Relaxed structures: AgCuCl2

Films of AgCuCl2 with (11-20) faces were cut to different thicknesses. Each has the bulk's composition, and bare surfaces. Indices refer to the conventional cell of the ordered crystal (P3m1). The in-plane lattice was held at the bulk's, and all atoms relaxed.

AgCuCl2 (P3m1), relaxed in PBE (VASP):
{"group": "P3m1", "cell": {"a": 3.938, "c": 6.911}, "sites": [["Ag", "1b", "1/3", "2/3", 0.1482], ["Cl", "1a", 0, 0, 0.9593], ["Cl", "1b", "1/3", "2/3", 0.5177], ["Cu", "1a", 0, 0, 0.6248]]}

The (11-20) surface of AgCuCl2 (P3m1), 7.9 Å film, relaxed in PBE (VASP):
16
Lattice="6.8218 0 0 0 6.9114 0 0 0 18.9187" pbc="T T F"
Cl 1.194 0.607 6.365
Cl 3.754 3.389 6.427
Ag 2.625 5.567 6.742
Cu 1.782 2.801 7.27
Ag 0.151 6.051 8.233
Cl 4.488 0.075 8.368
Cu 4.129 2.302 8.452
Cl 0.067 3.398 8.552
Cl 3.478 3.398 10.366
Cu 0.718 2.302 10.467
Cl 1.077 0.075 10.55
Ag 3.562 6.051 10.686
Cu 5.193 2.801 11.648
Ag 6.036 5.567 12.176
Cl 0.343 3.389 12.492
Cl 4.605 0.607 12.553
